Relaxed structures: K2Na2H4SeS3

Shear strain was applied to K2Na2H4SeS3 between [100] and [010]. The strain is the decrease of the right angle between them, in hundredths of a radian. Indices refer to the conventional cell of the ordered crystal (Cm). Only the atoms relaxed in the strained cells.

K2Na2H4SeS3 (Cm), relaxed in PBE:
{"group": "Cm", "cell": {"a": 8.477, "b": 9.756, "c": 7.071, "beta": 115.41}, "sites": [["H", "2a", 0.4249, 0, 0.3668], ["H", "2a", 0.4507, 0.5, 0.4145], ["H", "4b", 0.0728, 0.2466, 0.607], ["K", "2a", 0.2504, 0.5, 0.752], ["K", "2a", 0.268, 0, 0.7774], ["Na", "4b", 0.2229, 0.2607, 0.2519], ["S", "2a", 0.0191, 0.5, 0.2527], ["S", "4b", 0.4921, 0.2529, 0.7362], ["Se", "2a", 0.0114, 0, 0.2465]]}

K2Na2H4SeS3 (Cm), +2.25% shear strain between [100] and [010], relaxed in r2SCAN:
12
Lattice="-4.2519 -4.8106 -0.027 -4.1435 4.7172 -0.0263 2.9627 0.0334 -6.2993" pbc="T T T"
Na -0.026 -2.312 -4.911
Na -0.003 2.292 -4.902
Se -6.147 -0.061 -4.793
S -1.93 0.003 -4.738
H -2.98 -0.039 -3.898
H 1.253 0.008 -3.661
H -2.451 -2.431 -2.46
H -2.392 2.379 -2.447
S -3.484 -2.436 -1.601
K -1.324 -0.013 -1.603
S -3.43 2.358 -1.593
K -5.483 -0.059 -1.482

K2Na2H4SeS3 (Cm), +2.25% shear strain between [100] and [010], relaxed in PBE:
12
Lattice="-4.3035 -4.8869 -0.0335 -4.1938 4.792 -0.0326 2.9898 0.034 -6.4147" pbc="T T T"
Se -6.155 -0.052 -4.907
Na -0.12 -2.331 -4.811
S -1.862 0.002 -4.829
Na -0.086 2.303 -4.812
H -2.979 -0.035 -4.061
H 1.352 0.012 -3.737
H -2.501 -2.48 -2.583
H -2.439 2.426 -2.577
S -3.557 -2.489 -1.732
S -3.5 2.404 -1.734
K -1.384 -0.017 -1.604
K -5.566 -0.062 -1.464

K2Na2H4SeS3 (Cm), +4.5% shear strain between [100] and [010], relaxed in r2SCAN:
12
Lattice="-4.306 -4.8574 -0.0273 -4.0893 4.6705 -0.0259 2.9627 0.0669 -6.2993" pbc="T T T"
Na -0.045 -2.317 -4.907
Na 0.005 2.28 -4.9
Se -6.142 -0.121 -4.792
S -1.924 0.003 -4.738
H -2.974 -0.076 -3.9
H 1.257 0.014 -3.662
H -2.482 -2.459 -2.467
H -2.364 2.353 -2.445
S -3.513 -2.476 -1.605
K -1.326 -0.027 -1.601
S -3.405 2.318 -1.594
K -5.486 -0.119 -1.479

K2Na2H4SeS3 (Cm), +4.5% shear strain between [100] and [010], relaxed in PBE:
12
Lattice="-4.3583 -4.9344 -0.0339 -4.139 4.7445 -0.0322 2.9898 0.0679 -6.4147" pbc="T T T"
Se -6.155 -0.099 -4.906
Na -0.13 -2.346 -4.816
S -1.867 0.007 -4.831
Na -0.07 2.292 -4.838
H -2.972 -0.075 -4.051
H 1.35 0.025 -3.741
H -2.545 -2.512 -2.592
H -2.401 2.396 -2.556
S -3.587 -2.529 -1.725
S -3.471 2.361 -1.725
K -1.382 -0.036 -1.604
K -5.567 -0.121 -1.465

K2Na2H4SeS3 (Cm), +6.75% shear strain between [100] and [010], relaxed in r2SCAN:
12
Lattice="-4.3602 -4.9041 -0.0277 -4.0352 4.6237 -0.0256 2.9627 0.1003 -6.2993" pbc="T T T"
Na -0.065 -2.323 -4.907
Na 0.012 2.266 -4.897
Se -6.138 -0.18 -4.791
S -1.917 0.002 -4.737
H -2.97 -0.115 -3.909
H 1.264 0.026 -3.66
H -2.518 -2.488 -2.477
H -2.331 2.329 -2.435
S -3.544 -2.517 -1.609
K -1.33 -0.043 -1.599
S -3.378 2.28 -1.593
K -5.485 -0.177 -1.476

K2Na2H4SeS3 (Cm), +6.75% shear strain between [100] and [010], relaxed in PBE:
12
Lattice="-4.4131 -4.9819 -0.0343 -4.0841 4.6971 -0.0318 2.9898 0.1019 -6.4147" pbc="T T T"
Se -6.142 -0.149 -4.907
Na -0.159 -2.362 -4.788
S -1.858 0.007 -4.831
Na -0.059 2.279 -4.81
H -2.965 -0.109 -4.057
H 1.362 0.041 -3.745
H -2.576 -2.541 -2.607
H -2.37 2.37 -2.564
S -3.621 -2.573 -1.744
S -3.448 2.319 -1.744
K -1.391 -0.054 -1.597
K -5.571 -0.183 -1.458
